Relaxed structures: InAl4N5

In InAl4N5, every Al atom was replaced by B or Ga. Each began in the structure of InAl4N5, and the atoms and the lattice relaxed within its symmetry.

InGa4N5 (Imm2), held on the lattice of InAl4N5, relaxed in r2SCAN (VASP):
{"group": "Imm2", "cell": {"a": 3.161, "b": 15.949, "c": 4.479}, "sites": [["Ga", "4d", 0, 0.1046, 0.0003], ["Ga", "4d", 0, 0.2966, 0.0014], ["In", "2b", 0, 0.5, 0.0045], ["N", "2a", 0, 0, 0.202], ["N", "4d", 0, 0.2002, 0.2584], ["N", "4d", 0, 0.3905, 0.2617]]}

InGa4N5 (Imm2), held on the lattice of InAl4N5, relaxed in PBEsol (VASP):
{"group": "Imm2", "cell": {"a": 3.167, "b": 15.962, "c": 4.484}, "sites": [["Ga", "4d", 0, 0.1045, 0.0002], ["Ga", "4d", 0, 0.2967, 0.0011], ["In", "2b", 0, 0.5, 0.0045], ["N", "2a", 0, 0, 0.2023], ["N", "4d", 0, 0.2002, 0.2583], ["N", "4d", 0, 0.3905, 0.2619]]}
